Orthorhombic SrPtCuAl5 from first principles

The starting structure is a calculated one from the Open Quantum Materials Database.

How was it computed?
Our DFT code relaxed the cell in r2SCAN, with our DFT code's soft PAW datasets, plane waves to 500 eV, Gaussian smearing of 0.1 eV. A copy was also relaxed with PBEsol (our DFT code) and the machine-learned potential SevenNet-0.

Computing times, on virtual CPUs of a shared AMD EPYC server
Method | k-points | One run
r2SCAN (our DFT code) | 10×10×10 | 2.2 min on 1 CPU
r2SCAN (VASP) | 10×10×10 | not given
PBEsol (our DFT code) | 10×10×10 | 1.8 min on 1 CPU
r2SCAN+D3(BJ)-ATM+SOC (our DFT code) | 10×10×10 | 2.3 min on 4 CPUs
HSE06 (our DFT code) | 10×10×10 | 79 s on 16 CPUs
SevenNet-0 | n/a | under 1 s on 1 CPU
One run is the wall time to compute the 8-atom cell from scratch, at fixed geometry with those k-points, plus any analysis of its bands, orbitals and charges, which differs between methods.

The density of states is a broadened average over interpolated bands, and can be 20% or more from the value at the Fermi level itself.

Where are the atoms?
data_SrPtCuAl5
_symmetry_space_group_name_H-M 'Imm2'
_symmetry_Int_Tables_number 44
_cell_length_a 4.078
_cell_length_b 7.292
_cell_length_c 9.904
_cell_angle_alpha 90
_cell_angle_beta 90
_cell_angle_gamma 90
loop_
_atom_site_label
_atom_site_fract_x
_atom_site_fract_y
_atom_site_fract_z
Al1 0 0.5 0.0085
Al2 0 0.1864 0.6569
Al3 0 0.1888 0.3445
Cu1 0 0.5 0.2447
Sr1 0 0 0.9995
Pt1 0.5 0 0.2654

What is known of its stability?
At 0 K, PBEsol finds no imaginary vibration at the zone centre.

What does the calculation predict?
Property | r2SCAN | PBEsol | SevenNet-0
Formation energy (eV/atom) | −0.605 | −0.552 | −0.552
Volume per atom (Å³) | 18.41 | 18.18 | 18.47
Bulk modulus (GPa) | n/a | 87 | 82
Density of states at E_F (states/eV per atom) | 0.25 | 0.27 | n/a
Shear modulus (GPa) | n/a | 55 | 23
Debye temperature from elasticity (K) | n/a | 397 | 263
Highest phonon at Γ (cm⁻¹) | n/a | 424 | 405

It has no band gap in r2SCAN. It has none in HSE06 either.